Computed properties of Y4ZrTi3O14 (R-3m)

Y4ZrTi3O14 was built from Y2Ti2O7 (Fd-3m) by replacing 25% of the Ti by Zr in an ordered pattern.

HSE06: hybrid DFT, gave the structure
r2SCAN: meta-GGA DFT, relaxed for itself
SevenNet-l3i5: machine-learned potential, relaxed for itself

Computing times, on virtual CPUs of a shared AMD EPYC server
Method | k-points | One run
HSE06 | 3×3×3 | 72 s on 2 CPUs
r2SCAN | 4×4×4 | 42 s on 1 CPU
r2SCAN+D3(BJ) | 4×4×4 | 48 s on 1 CPU
DD-RSH-CAM | 2×2×2 | 1.7 min on 1 CPU
SevenNet-l3i5 | n/a | 1.6 s on 1 CPU
One run is the wall time to compute the 22-atom cell from scratch, at fixed geometry with those k-points, plus any analysis of its bands, orbitals and charges, which differs between methods. One run of DD-RSH-CAM leaves out the run for its permittivity. Semilocal runs correct the energies, forces and stresses of HSE06 for a coarse k-mesh, and a single run's time leaves them out.

data_Y4ZrTi3O14
_symmetry_space_group_name_H-M 'R-3m'
_symmetry_Int_Tables_number 166
_cell_length_a 7.184
_cell_length_b 7.184
_cell_length_c 17.652
_cell_angle_alpha 90
_cell_angle_beta 90
_cell_angle_gamma 120
loop_
_atom_site_label
_atom_site_fract_x
_atom_site_fract_y
_atom_site_fract_z
O1 0 0 0.1234
O2 0.0406 0.5203 0.1104
O3 0.3967 0.1983 0.0211
Zr1 0 0 0.5
Ti1 0 0.5 0
Y1 0 0 0
Y2 0 0.5 0.5

Y has 8 O at 2.18 to 2.60 Å; Zr has 6 O at 2.07 Å; Ti has 6 O at 1.94 to 1.97 Å.

At 0 K, HSE06 finds it unstable, with imaginary vibration at the zone centre (down to 68i cm⁻¹).

Property | HSE06 | r2SCAN | SevenNet-l3i5
Band gap (eV) | 4.70 | 3.40 | n/a
Formation energy (eV/atom) | −3.549 | −3.688 | −3.343
Volume per atom (Å³) | 11.95 | 12.05 | 12.41
Bulk modulus (GPa) | n/a | n/a | 179
Harmonic-mean electron mass (m_e) | n/a | 1.178 | n/a

In HSE06 the gap is direct. The hybrid DD-RSH-CAM in a DFT program disagrees on the band gap, giving 5.98 eV.